Relaxed structures: Al3PAsSb

In Al3PAsSb, every Al atom was replaced by Ga or In. Each began in the structure of Al3PAsSb, and the atoms and the lattice relaxed within its symmetry.

Al3PAsSb (Imm2), relaxed in r2SCAN (our DFT code):
{"group": "Imm2", "cell": {"a": 4.085, "b": 4.086, "c": 17.304}, "sites": [["Al", "2a", 0, 0, 0.346], ["Al", "2a", 0, 0, 0.6576], ["Al", "2a", 0, 0, 0.9964], ["As", "2b", 0, 0.5, 0.0768], ["P", "2b", 0, 0.5, 0.4214], ["Sb", "2b", 0, 0.5, 0.7518]]}

Al3PAsSb (Imm2), relaxed in BLYP (VASP):
{"group": "Imm2", "cell": {"a": 4.17, "b": 4.171, "c": 17.694}, "sites": [["Al", "2a", 0, 0, 0.3459], ["Al", "2a", 0, 0, 0.658], ["Al", "2a", 0, 0, 0.9961], ["As", "2b", 0, 0.5, 0.0768], ["P", "2b", 0, 0.5, 0.4212], ["Sb", "2b", 0, 0.5, 0.7519]]}

Al3PAsSb (Imm2), relaxed in r2SCAN+rVV10 (our DFT code):
{"group": "Imm2", "cell": {"a": 4.075, "b": 4.077, "c": 17.259}, "sites": [["Al", "2b", 0, 0.5, 0.3461], ["Al", "2b", 0, 0.5, 0.6576], ["Al", "2b", 0, 0.5, 0.9964], ["As", "2a", 0, 0, 0.0768], ["P", "2a", 0, 0, 0.4214], ["Sb", "2a", 0, 0, 0.7518]]}

Al3PAsSb (Imm2), relaxed in WC (SIESTA):
{"group": "Imm2", "cell": {"a": 4.102, "b": 4.105, "c": 17.35}, "sites": [["Al", "2b", 0, 0.5, 0.3462], ["Al", "2b", 0, 0.5, 0.6578], ["Al", "2b", 0, 0.5, 0.996], ["As", "2a", 0, 0, 0.0767], ["P", "2a", 0, 0, 0.4213], ["Sb", "2a", 0, 0, 0.752]]}

Ga3PAsSb (Imm2), relaxed in BLYP (VASP):
{"group": "Imm2", "cell": {"a": 4.207, "b": 4.207, "c": 17.822}, "sites": [["As", "2b", 0, 0.5, 0.0775], ["Ga", "2a", 0, 0, 0.3448], ["Ga", "2a", 0, 0, 0.6589], ["Ga", "2a", 0, 0, 0.9962], ["P", "2b", 0, 0.5, 0.4206], ["Sb", "2b", 0, 0.5, 0.7518]]}

Ga3PAsSb (Imm2), relaxed in r2SCAN+rVV10 (our DFT code):
{"group": "Imm2", "cell": {"a": 4.053, "b": 4.055, "c": 17.168}, "sites": [["As", "2a", 0, 0, 0.0774], ["Ga", "2b", 0, 0.5, 0.3453], ["Ga", "2b", 0, 0.5, 0.6584], ["Ga", "2b", 0, 0.5, 0.9964], ["P", "2a", 0, 0, 0.4209], ["Sb", "2a", 0, 0, 0.7517]]}

Ga3PAsSb (Imm2), relaxed in WC (SIESTA):
{"group": "Imm2", "cell": {"a": 4.089, "b": 4.091, "c": 17.298}, "sites": [["As", "2a", 0, 0, 0.0773], ["Ga", "2b", 0, 0.5, 0.3453], ["Ga", "2b", 0, 0.5, 0.6587], ["Ga", "2b", 0, 0.5, 0.9961], ["P", "2a", 0, 0, 0.4207], ["Sb", "2a", 0, 0, 0.7519]]}

In3PAsSb (Imm2), relaxed in BLYP (VASP):
{"group": "Imm2", "cell": {"a": 4.526, "b": 4.526, "c": 19.173}, "sites": [["As", "2b", 0, 0.5, 0.4223], ["In", "2a", 0, 0, 0.0036], ["In", "2a", 0, 0, 0.3408], ["In", "2a", 0, 0, 0.6557], ["P", "2b", 0, 0.5, 0.0795], ["Sb", "2b", 0, 0.5, 0.7482]]}

In3PAsSb (Imm2), relaxed in r2SCAN+rVV10 (our DFT code):
{"group": "Imm2", "cell": {"a": 4.362, "b": 4.363, "c": 18.444}, "sites": [["As", "2a", 0, 0, 0.0775], ["In", "2b", 0, 0.5, 0.3448], ["In", "2b", 0, 0.5, 0.6587], ["In", "2b", 0, 0.5, 0.9965], ["P", "2a", 0, 0, 0.4208], ["Sb", "2a", 0, 0, 0.7517]]}

In3PAsSb (Imm2), relaxed in WC (SIESTA):
{"group": "Imm2", "cell": {"a": 4.389, "b": 4.389, "c": 18.544}, "sites": [["As", "2b", 0, 0.5, 0.0776], ["In", "2a", 0, 0, 0.3446], ["In", "2a", 0, 0, 0.659], ["In", "2a", 0, 0, 0.9964], ["P", "2b", 0, 0.5, 0.4206], ["Sb", "2b", 0, 0.5, 0.7518]]}

Ga3PAsSb (Imm2), held on the lattice of Al3PAsSb, relaxed in r2SCAN (our DFT code):
{"group": "Imm2", "cell": {"a": 4.085, "b": 4.086, "c": 17.304}, "sites": [["As", "2b", 0, 0.5, 0.0774], ["Ga", "2a", 0, 0, 0.3451], ["Ga", "2a", 0, 0, 0.6585], ["Ga", "2a", 0, 0, 0.9964], ["P", "2b", 0, 0.5, 0.4208], ["Sb", "2b", 0, 0.5, 0.7517]]}

Ga3PAsSb (Imm2), held on the lattice of Al3PAsSb, relaxed in PBEsol (our DFT code):
{"group": "Imm2", "cell": {"a": 4.079, "b": 4.081, "c": 17.248}, "sites": [["As", "2a", 0, 0, 0.0773], ["Ga", "2b", 0, 0.5, 0.3453], ["Ga", "2b", 0, 0.5, 0.6585], ["Ga", "2b", 0, 0.5, 0.9962], ["P", "2a", 0, 0, 0.4208], ["Sb", "2a", 0, 0, 0.7518]]}

Ga3PAsSb (Imm2), held on the lattice of Al3PAsSb, relaxed in BLYP (VASP):
{"group": "Imm2", "cell": {"a": 4.169, "b": 4.171, "c": 17.694}, "sites": [["As", "2b", 0, 0.5, 0.0775], ["Ga", "2a", 0, 0, 0.345], ["Ga", "2a", 0, 0, 0.6588], ["Ga", "2a", 0, 0, 0.9962], ["P", "2b", 0, 0.5, 0.4207], ["Sb", "2b", 0, 0.5, 0.7518]]}

Ga3PAsSb (Imm2), held on the lattice of Al3PAsSb, relaxed in r2SCAN+rVV10 (our DFT code):
{"group": "Imm2", "cell": {"a": 4.075, "b": 4.077, "c": 17.258}, "sites": [["As", "2b", 0, 0.5, 0.0774], ["Ga", "2a", 0, 0, 0.3452], ["Ga", "2a", 0, 0, 0.6584], ["Ga", "2a", 0, 0, 0.9964], ["P", "2b", 0, 0.5, 0.4209], ["Sb", "2b", 0, 0.5, 0.7517]]}

Ga3PAsSb (Imm2), held on the lattice of Al3PAsSb, relaxed in WC (SIESTA):
{"group": "Imm2", "cell": {"a": 4.102, "b": 4.105, "c": 17.35}, "sites": [["As", "2a", 0, 0, 0.0774], ["Ga", "2b", 0, 0.5, 0.3452], ["Ga", "2b", 0, 0.5, 0.6587], ["Ga", "2b", 0, 0.5, 0.9961], ["P", "2a", 0, 0, 0.4207], ["Sb", "2a", 0, 0, 0.7519]]}
